Relaxed structures: TaSiC2

In TaSiC2, one Ta atom in 8 was replaced by Zr or Nb. All runs used one cell of 32 atoms, in which the atoms and the lattice relaxed.

Zr substituting for Ta in TaSiC2 (P-4m2), 1 in 8, relaxed in r2SCAN:
32
Lattice="0 6.4791 0 -6.4841 0 0 3.242 3.2395 9.3989" pbc="T T T"
C -4.863 1.628 -0.001
C -4.863 4.851 -0.001
Si -3.239 1.627 1.065
Si -0.003 1.627 1.065
Si -3.239 4.852 1.065
Si -0.003 4.852 1.065
C -3.189 6.479 2.041
C -0.053 6.479 2.041
C -3.274 3.24 2.118
C 0.032 3.24 2.118
Ta -1.621 3.24 3.404
Zr -4.863 6.479 3.443
Ta -1.621 6.479 3.369
Ta -4.863 3.24 3.524
C -1.621 1.614 4.641
C -1.621 4.865 4.641
C 1.621 1.662 4.824
C 1.621 4.817 4.824
Ta -3.189 4.852 5.979
Ta -0.053 4.852 5.979
Ta -3.189 8.107 5.979
Ta -0.053 8.107 5.979
C -3.238 3.24 7.309
C -0.004 3.24 7.309
C -3.241 6.479 7.283
C -0.001 6.479 7.283
Si -1.621 3.24 8.329
Si 1.621 3.24 8.328
Si -1.621 6.479 8.31
Si 1.621 6.479 8.304
C 1.621 4.878 9.382
C 1.621 8.08 9.382

Zr substituting for Ta in TaSiC2 (P-4m2), 1 in 8, relaxed in PBEsol:
32
Lattice="0 6.4539 0 -6.4611 0 0 3.2306 3.227 9.3795" pbc="T T T"
C -4.846 1.621 -0.001
C -4.846 4.833 -0.001
Si -3.227 1.619 1.066
Si -0.004 1.619 1.066
Si -3.227 4.834 1.066
Si -0.004 4.834 1.066
C -3.176 6.454 2.044
C -0.054 6.454 2.044
C -3.261 3.227 2.116
C 0.03 3.227 2.116
Ta -1.615 3.227 3.392
Zr -4.846 6.454 3.434
Ta -1.615 6.454 3.367
Ta -4.846 3.227 3.5
C -1.615 1.612 4.637
C -1.615 4.842 4.637
C 1.615 1.657 4.808
C 1.615 4.797 4.808
Ta -3.182 4.834 5.968
Ta -0.049 4.834 5.968
Ta -3.182 8.073 5.968
Ta -0.049 8.073 5.968
C -3.228 3.227 7.289
C -0.003 3.227 7.289
C -3.23 6.454 7.266
C -0.001 6.454 7.266
Si -1.615 3.227 8.311
Si 1.615 3.227 8.308
Si -1.615 6.454 8.293
Si 1.615 6.454 8.285
C 1.615 4.858 9.364
C 1.615 8.049 9.364

Nb substituting for Ta in TaSiC2 (P-4m2), 1 in 8, relaxed in r2SCAN:
32
Lattice="0 6.4613 0 -6.4622 0 0 3.2311 3.2306 9.3682" pbc="T T T"
C -4.847 1.618 0
C -4.847 4.844 0
Si -3.233 1.617 1.075
Si 0.002 1.617 1.075
Si -3.233 4.845 1.075
Si 0.002 4.845 1.075
C -3.24 3.231 2.101
C 0.009 3.231 2.101
C -3.229 6.461 2.086
C -0.002 6.461 2.086
Ta -1.616 3.231 3.412
Nb -4.847 6.461 3.442
Ta -1.616 6.461 3.401
Ta -4.847 3.231 3.453
C -1.616 1.611 4.657
C -1.616 4.85 4.657
C 1.616 4.848 4.718
C 1.616 8.075 4.718
Ta -3.211 4.842 5.943
Ta -0.02 4.842 5.943
Ta -3.211 8.08 5.943
Ta -0.02 8.08 5.943
C -3.23 3.231 7.275
C -0.001 3.231 7.275
C -3.231 6.461 7.267
C 0 6.461 7.267
Si -1.616 3.231 8.296
Si 1.616 3.231 8.296
Si -1.616 6.461 8.288
Si 1.616 6.461 8.289
C 1.616 4.85 9.366
C 1.616 8.072 9.366

Nb substituting for Ta in TaSiC2 (P-4m2), 1 in 8, relaxed in PBEsol:
32
Lattice="0 6.4384 0 -6.439 0 0 3.2195 3.2192 9.3472" pbc="T T T"
C -4.829 1.612 0
C -4.829 4.826 0
Si -3.221 1.611 1.075
Si 0.002 1.611 1.075
Si -3.221 4.827 1.075
Si 0.002 4.827 1.075
C -3.229 3.219 2.1
C 0.009 3.219 2.1
C -3.22 6.438 2.086
C 0.001 6.438 2.086
Ta -4.829 3.219 3.439
Ta -1.61 3.219 3.403
Nb -4.829 6.438 3.428
Ta -1.61 6.438 3.392
C -1.61 1.605 4.65
C -1.61 4.833 4.65
C 1.61 4.833 4.702
C 1.61 8.044 4.702
Ta -3.203 4.825 5.932
Ta -0.017 4.825 5.932
Ta -3.203 8.052 5.932
Ta -0.017 8.052 5.932
C -3.22 6.438 7.247
C 0 6.438 7.247
C -3.219 3.219 7.255
C -0.001 3.219 7.255
Si -1.61 3.219 8.276
Si 1.61 3.219 8.277
Si -1.61 6.438 8.268
Si 1.61 6.438 8.269
C 1.61 4.833 9.346
C 1.61 8.044 9.346
